Relaxed structures: RuIrO4

Films of RuIrO4 with (010) faces were cut to different thicknesses. Each has the bulk's composition, and bare surfaces. Indices refer to the conventional cell of the ordered crystal (Cmmm). On the tetragonal axes of the simpler crystal in which Ru and Ir aren't told apart, (010) is of the type {110}. The in-plane lattice was held at the bulk's, and all atoms relaxed.

The (010) surface of RuIrO4 (Cmmm), 6.3 Å film, relaxed in r2SCAN (VASP):
12
Lattice="6.3626 0 0 0 3.1483 0 0 0 18.6102" pbc="T T F"
O 3.181 1.574 6.434
Ir 3.181 0 7.621
O 1.211 0 7.716
O 5.152 0 7.716
Ru 0 1.574 7.864
O 3.181 1.574 8.871
O 0 1.574 9.739
Ru 3.181 1.574 10.746
O 1.971 0 10.894
O 4.392 0 10.894
Ir 0 0 10.989
O 0 1.574 12.176

The (010) surface of RuIrO4 (Cmmm), 6.3 Å film, relaxed in PBEsol (Quantum ESPRESSO):
12
Lattice="6.3207 0 0 0 3.1289 0 0 0 18.6102" pbc="T T F"
O 3.16 1.564 6.446
Ir 3.16 0 7.63
O 1.2 0 7.717
O 5.12 0 7.717
Ru 0 1.564 7.869
O 3.16 1.564 8.866
O 0 1.564 9.744
Ru 3.16 1.564 10.741
O 1.96 0 10.893
O 4.361 0 10.893
Ir 0 0 10.981
O 0 1.564 12.164

The (010) surface of RuIrO4 (Cmmm), 9.5 Å film, relaxed in r2SCAN (VASP):
18
Lattice="6.3626 0 0 0 3.1483 0 0 0 21.7714" pbc="T T F"
O 3.181 1.574 6.494
O 1.211 0 7.684
Ir 3.181 0 7.669
O 5.152 0 7.684
Ru 0 1.574 7.785
O 3.181 1.574 8.944
O 0 1.574 9.663
Ir 0 0 10.886
O 1.972 0 10.886
O 4.391 0 10.886
Ru 3.181 1.574 10.886
O 0 1.574 12.108
O 3.181 1.574 12.827
Ru 0 1.574 13.986
O 1.211 0 14.087
Ir 3.181 0 14.103
O 5.152 0 14.087
O 3.181 1.574 15.278

The (010) surface of RuIrO4 (Cmmm), 9.5 Å film, relaxed in PBEsol (Quantum ESPRESSO):
18
Lattice="6.3207 0 0 0 3.1289 0 0 0 21.7714" pbc="T T F"
O 3.16 1.564 6.518
O 1.201 0 7.69
Ir 3.16 0 7.686
O 5.12 0 7.69
Ru 0 1.564 7.795
O 3.16 1.564 8.948
O 0 1.564 9.671
Ir 0 0 10.886
O 1.958 0 10.886
O 4.363 0 10.886
Ru 3.16 1.564 10.886
O 0 1.564 12.1
O 3.16 1.564 12.824
Ru 0 1.564 13.976
O 1.201 0 14.082
Ir 3.16 0 14.086
O 5.12 0 14.082
O 3.16 1.564 15.254

The (010) surface of RuIrO4 (Cmmm), 12.6 Å film, relaxed in r2SCAN (VASP):
24
Lattice="6.3626 0 0 0 3.1483 0 0 0 24.9326" pbc="T T F"
O 3.181 1.574 6.45
Ir 3.181 0 7.627
O 1.211 0 7.688
O 5.152 0 7.688
Ru 0 1.574 7.813
O 3.181 1.574 8.896
O 0 1.574 9.693
Ru 3.181 1.574 10.82
Ir 0 0 10.92
O 1.968 0 10.858
O 4.395 0 10.858
O 0 1.574 12.155
O 3.181 1.574 12.777
Ir 3.181 0 14.013
O 1.213 0 14.075
O 5.149 0 14.075
Ru 0 1.574 14.113
O 3.181 1.574 15.239
O 0 1.574 16.037
Ru 3.181 1.574 17.12
O 1.97 0 17.245
O 4.392 0 17.245
Ir 0 0 17.306
O 0 1.574 18.483

The (010) surface of RuIrO4 (Cmmm), 12.6 Å film, relaxed in PBEsol (Quantum ESPRESSO):
24
Lattice="6.3207 0 0 0 3.1289 0 0 0 24.9326" pbc="T T F"
O 3.16 1.564 6.481
O 1.201 0 7.701
Ir 3.16 0 7.65
O 5.12 0 7.701
Ru 0 1.564 7.83
O 3.16 1.564 8.905
O 0 1.564 9.712
Ru 3.16 1.564 10.825
Ir 0 0 10.927
O 1.954 0 10.864
O 4.367 0 10.864
O 0 1.564 12.156
O 3.16 1.564 12.777
Ir 3.16 0 14.005
O 1.206 0 14.069
O 5.115 0 14.069
Ru 0 1.564 14.107
O 3.16 1.564 15.221
O 0 1.564 16.028
Ru 3.16 1.564 17.103
O 1.96 0 17.232
O 4.361 0 17.232
Ir 0 0 17.282
O 0 1.564 18.452
